Relaxed structures: SrHfO3

The amount of Na in SrHfO3 was varied, by putting it in place of one Hf atom in cells of 40 and 20 atoms. In each cell the atoms and the lattice relaxed.

SrHfO3 (I4/mcm), relaxed in GAM (VASP):
{"group": "I4/mcm", "cell": {"a": 5.799, "c": 8.331}, "sites": [["Hf", "4c", 0, 0, 0], ["O", "4a", 0, 0, 0.25], ["O", "8h", 0.2003, 0.2997, 0.5], ["Sr", "4b", 0, 0.5, 0.25]]}

Na substituting for Hf in SrHfO3 (I4/mcm), 12.5% Na, spin-polarized, relaxed in r2SCAN (VASP):
{"group": "I4/m", "cell": {"a": 8.129, "c": 16.633}, "sites": [["Hf", "2b", 0, 0, 0.5], ["Hf", "4c", 0, 0.5, 0], ["Hf", "4d", 0, 0.5, 0.25], ["Hf", "4e", 0, 0, 0.2535], ["Na", "2a", 0, 0, 0], ["O", "4e", 0, 0, 0.1325], ["O", "4e", 0, 0, 0.3772], ["O", "8g", 0, 0.5, 0.1254], ["O", "8h", 0.0552, 0.7502, 0.5], ["O", "8h", 0.0553, 0.7379, 0], ["O", "16i", 0.0515, 0.2508, 0.2527], ["Sr", "16i", 0.2406, 0.2444, 0.1235]]}

Na substituting for Hf in SrHfO3 (I4/mcm), 12.5% Na, spin-polarized, relaxed in PBEsol (VASP):
{"group": "I4/m", "cell": {"a": 8.094, "c": 16.606}, "sites": [["Hf", "2b", 0, 0, 0.5], ["Hf", "4c", 0, 0.5, 0], ["Hf", "4d", 0, 0.5, 0.25], ["Hf", "4e", 0, 0, 0.2538], ["Na", "2a", 0, 0, 0], ["O", "4e", 0, 0, 0.133], ["O", "4e", 0, 0, 0.3774], ["O", "8g", 0, 0.5, 0.1254], ["O", "8h", 0.0597, 0.7503, 0.5], ["O", "8h", 0.0624, 0.7378, 0], ["O", "16i", 0.0547, 0.2508, 0.253], ["Sr", "16i", 0.24, 0.2435, 0.1239]]}

Na substituting for Hf in SrHfO3 (I4/mcm), 12.5% Na, spin-polarized, relaxed in GAM (VASP):
{"group": "I4/m", "cell": {"a": 8.238, "c": 16.798}, "sites": [["Hf", "2b", 0, 0, 0.5], ["Hf", "4c", 0, 0.5, 0], ["Hf", "4d", 0, 0.5, 0.25], ["Hf", "4e", 0, 0, 0.2544], ["Na", "2a", 0, 0, 0], ["O", "4e", 0, 0, 0.1343], ["O", "4e", 0, 0, 0.3777], ["O", "8g", 0, 0.5, 0.1255], ["O", "8h", 0.0562, 0.7504, 0.5], ["O", "8h", 0.0598, 0.7358, 0], ["O", "16i", 0.0491, 0.251, 0.253], ["Sr", "16i", 0.2396, 0.2429, 0.1236]]}

Na substituting for Hf in SrHfO3 (I4/mcm), 25% Na, spin-polarized, relaxed in r2SCAN (VASP):
{"group": "P4/m", "cell": {"a": 5.736, "c": 8.464}, "sites": [["Hf", "1b", 0, 0, 0.5], ["Hf", "1c", 0.5, 0.5, 0], ["Hf", "1d", 0.5, 0.5, 0.5], ["Na", "1a", 0, 0, 0], ["O", "2g", 0, 0, 0.2637], ["O", "2h", 0.5, 0.5, 0.2508], ["O", "4j", 0.166, 0.3703, 0], ["O", "4k", 0.2039, 0.7018, 0.5], ["Sr", "4i", 0, 0.5, 0.2603]]}

Na substituting for Hf in SrHfO3 (I4/mcm), 25% Na, spin-polarized, relaxed in PBEsol (VASP) (doubtful):
{"group": "P4/m", "cell": {"a": 5.644, "c": 8.593}, "sites": [["Hf", "1b", 0, 0, 0.5], ["Hf", "1c", 0.5, 0.5, 0], ["Hf", "1d", 0.5, 0.5, 0.5], ["Na", "1a", 0, 0, 0], ["O", "2g", 0, 0, 0.2633], ["O", "2h", 0.5, 0.5, 0.2475], ["O", "4j", 0.1432, 0.4186, 0], ["O", "4k", 0.199, 0.6938, 0.5], ["Sr", "4i", 0, 0.5, 0.2699]]}

Na substituting for Hf in SrHfO3 (I4/mcm), 25% Na, spin-polarized, relaxed in GAM (VASP):
{"group": "P4/m", "cell": {"a": 5.831, "c": 8.547}, "sites": [["Hf", "1b", 0, 0, 0.5], ["Hf", "1c", 0.5, 0.5, 0], ["Hf", "1d", 0.5, 0.5, 0.5], ["Na", "1a", 0, 0, 0], ["O", "2g", 0, 0, 0.2646], ["O", "2h", 0.5, 0.5, 0.2515], ["O", "4j", 0.1713, 0.3722, 0], ["O", "4k", 0.2065, 0.703, 0.5], ["Sr", "4i", 0, 0.5, 0.2593]]}
